Relaxed structures: Ti5Ir3

In Ti5Ir3, one Ti atom in 20 (site 3 of 3) was replaced by Mg or Mo. All runs used one cell of 32 atoms, in which the atoms and the lattice relaxed.

Mg substituting for Ti (site 3 of 3) in Ti5Ir3 (P4/mmm), 1 in 20, relaxed in r2SCAN:
{"group": "I4mm", "cell": {"a": 6.136, "c": 25.832}, "sites": [["Ir", "2a", 0, 0, 0.1883], ["Ir", "2a", 0, 0, 0.3066], ["Ir", "2a", 0, 0, 0.6899], ["Ir", "2a", 0, 0, 0.8101], ["Ir", "4b", 0, 0.5, 0.1897], ["Ir", "4b", 0, 0.5, 0.3102], ["Ir", "8c", 0.2463, 0.2463, 0.0016], ["Mg", "2a", 0, 0, 0.4424], ["Ti", "2a", 0, 0, 0.0613], ["Ti", "2a", 0, 0, 0.5605], ["Ti", "2a", 0, 0, 0.9378], ["Ti", "4b", 0, 0.5, 0.0618], ["Ti", "4b", 0, 0.5, 0.4389], ["Ti", "8c", 0.2494, 0.2494, 0.3722], ["Ti", "8c", 0.2495, 0.2495, 0.627], ["Ti", "8c", 0.2498, 0.2498, 0.7498]]}

Mg substituting for Ti (site 3 of 3) in Ti5Ir3 (P4/mmm), 1 in 20, relaxed in PBEsol:
{"group": "I4mm", "cell": {"a": 6.127, "c": 25.377}, "sites": [["Ir", "2a", 0, 0, 0.1879], ["Ir", "2a", 0, 0, 0.308], ["Ir", "2a", 0, 0, 0.6892], ["Ir", "2a", 0, 0, 0.8105], ["Ir", "4b", 0, 0.5, 0.1891], ["Ir", "4b", 0, 0.5, 0.3108], ["Ir", "8c", 0.2462, 0.2462, 0.0016], ["Mg", "2a", 0, 0, 0.4415], ["Ti", "2a", 0, 0, 0.0617], ["Ti", "2a", 0, 0, 0.5606], ["Ti", "2a", 0, 0, 0.9376], ["Ti", "4b", 0, 0.5, 0.0622], ["Ti", "4b", 0, 0.5, 0.4386], ["Ti", "8c", 0.2494, 0.2494, 0.627], ["Ti", "8c", 0.2495, 0.2495, 0.8721], ["Ti", "8c", 0.2499, 0.2499, 0.7498]]}

Mg substituting for Ti (site 3 of 3) in Ti5Ir3 (P4/mmm), 1 in 20, relaxed in HSE06:
{"group": "I4mm", "cell": {"a": 6.059, "c": 26.286}, "sites": [["Ir", "2a", 0, 0, 0.1903], ["Ir", "2a", 0, 0, 0.3063], ["Ir", "2a", 0, 0, 0.691], ["Ir", "2a", 0, 0, 0.8085], ["Ir", "4b", 0, 0.5, 0.1908], ["Ir", "4b", 0, 0.5, 0.3087], ["Ir", "8c", 0.2461, 0.2461, 0.0016], ["Mg", "2a", 0, 0, 0.4429], ["Ti", "2a", 0, 0, 0.0609], ["Ti", "2a", 0, 0, 0.5601], ["Ti", "2a", 0, 0, 0.9383], ["Ti", "4b", 0, 0.5, 0.0615], ["Ti", "4b", 0, 0.5, 0.4389], ["Ti", "8c", 0.2489, 0.2489, 0.3728], ["Ti", "8c", 0.2495, 0.2495, 0.6264], ["Ti", "8c", 0.2497, 0.2497, 0.7496]]}

Mo substituting for Ti (site 3 of 3) in Ti5Ir3 (P4/mmm), 1 in 20, relaxed in r2SCAN:
{"group": "I4mm", "cell": {"a": 6.172, "c": 25.472}, "sites": [["Ir", "2a", 0, 0, 0.1897], ["Ir", "2a", 0, 0, 0.3093], ["Ir", "2a", 0, 0, 0.6893], ["Ir", "2a", 0, 0, 0.8091], ["Ir", "4b", 0, 0.5, 0.1904], ["Ir", "4b", 0, 0.5, 0.3116], ["Ir", "8c", 0.2491, 0.2491, 0.9998], ["Mo", "2a", 0, 0, 0.4335], ["Ti", "2a", 0, 0, 0.0628], ["Ti", "2a", 0, 0, 0.5611], ["Ti", "2a", 0, 0, 0.9388], ["Ti", "4b", 0, 0.5, 0.0621], ["Ti", "4b", 0, 0.5, 0.4395], ["Ti", "8c", 0.2488, 0.2488, 0.8727], ["Ti", "8c", 0.2494, 0.2494, 0.6273], ["Ti", "8c", 0.25, 0.25, 0.25]]}

Mo substituting for Ti (site 3 of 3) in Ti5Ir3 (P4/mmm), 1 in 20, relaxed in PBEsol:
{"group": "I4mm", "cell": {"a": 6.153, "c": 25.091}, "sites": [["Ir", "2a", 0, 0, 0.1892], ["Ir", "2a", 0, 0, 0.3101], ["Ir", "2a", 0, 0, 0.6886], ["Ir", "2a", 0, 0, 0.81], ["Ir", "4b", 0, 0.5, 0.1894], ["Ir", "4b", 0, 0.5, 0.3119], ["Ir", "8c", 0.2478, 0.2478, 0], ["Mo", "2a", 0, 0, 0.4342], ["Ti", "2a", 0, 0, 0.0631], ["Ti", "2a", 0, 0, 0.5608], ["Ti", "2a", 0, 0, 0.9384], ["Ti", "4b", 0, 0.5, 0.0621], ["Ti", "4b", 0, 0.5, 0.4393], ["Ti", "8c", 0.2493, 0.2493, 0.627], ["Ti", "8c", 0.2493, 0.2493, 0.873], ["Ti", "8c", 0.2499, 0.2499, 0.75]]}

Mo substituting for Ti (site 3 of 3) in Ti5Ir3 (P4/mmm), 1 in 20, relaxed in HSE06:
{"group": "I4mm", "cell": {"a": 6.03, "c": 26.474}, "sites": [["Ir", "2a", 0, 0, 0.1911], ["Ir", "2a", 0, 0, 0.3118], ["Ir", "2a", 0, 0, 0.6908], ["Ir", "2a", 0, 0, 0.8073], ["Ir", "4b", 0, 0.5, 0.1912], ["Ir", "4b", 0, 0.5, 0.3106], ["Ir", "8c", 0.2481, 0.2481, 0.4992], ["Mo", "2a", 0, 0, 0.4327], ["Ti", "2a", 0, 0, 0.0614], ["Ti", "2a", 0, 0, 0.5618], ["Ti", "2a", 0, 0, 0.9401], ["Ti", "4b", 0, 0.5, 0.0616], ["Ti", "4b", 0, 0.5, 0.4398], ["Ti", "8c", 0.2465, 0.2465, 0.8733], ["Ti", "8c", 0.2486, 0.2486, 0.25], ["Ti", "8c", 0.2499, 0.2499, 0.6266]]}
